Computed properties of Ba2Al3NiGe4 (C222)

This crystal was modelled from BaAl2Ge2 (I4/mmm) by replacing 25% of the Al by Ni in an ordered pattern.

Method
The DFT code relaxed the cell in PBEsol, with the DFT code's soft PAW datasets, plane waves to 420 eV, Gaussian smearing of 0.1 eV. A copy was also relaxed with the machine-learned potential PET-OMat-S and r2SCAN.

Computing times, on virtual CPUs of a shared AMD EPYC server
Method | k-points | One run
PBEsol | 8×7×8 | 2.2 min on 1 CPU
r2SCAN | 8×7×8 | 2.2 min on 1 CPU
PET-OMat-S | n/a | under 1 s on 1 CPU
One run is the wall time to compute the 10-atom cell from scratch, at fixed geometry with those k-points, plus any analysis of its bands, orbitals and charges, which differs between methods.

The properties listed below are for a state with no moment on Ni. The density of states is a broadened average over interpolated bands, and can be 20% or more from the value at the Fermi level itself.

Structure
data_Ba2Al3NiGe4
_symmetry_space_group_name_H-M 'C222'
_symmetry_Int_Tables_number 21
_cell_length_a 5.937
_cell_length_b 12.031
_cell_length_c 5.939
_cell_angle_alpha 90
_cell_angle_beta 90
_cell_angle_gamma 90
loop_
_atom_site_label
_atom_site_fract_x
_atom_site_fract_y
_atom_site_fract_z
Ni1 0 0 0.5
Al1 0 0.5 0
Al2 0 0.5 0.5
Al3 0 0 0
Ge1 0.2371 0.1201 0.2627
Ba1 0.25 0.75 0.2448

Properties
Property | PBEsol | PET-OMat-S | r2SCAN
Formation energy (eV/atom) | −0.433 | −0.404 | −0.449
Volume per atom (Å³) | 21.21 | 22.72 | 22.64
Bulk modulus (GPa) | n/a | n/a | 53
Density of states within 0.4 eV of E_F (states/eV per atom) | 0.45 | n/a | 0.43
Shear modulus (GPa) | n/a | n/a | 22
Debye temperature from elasticity (K) | n/a | n/a | 245

It has no band gap in PBEsol.

Stability
At 0 K, PBEsol finds it unstable, with imaginary vibration at the zone centre (down to 61i cm⁻¹), though r2SCAN finds no imaginary vibration at the zone centre.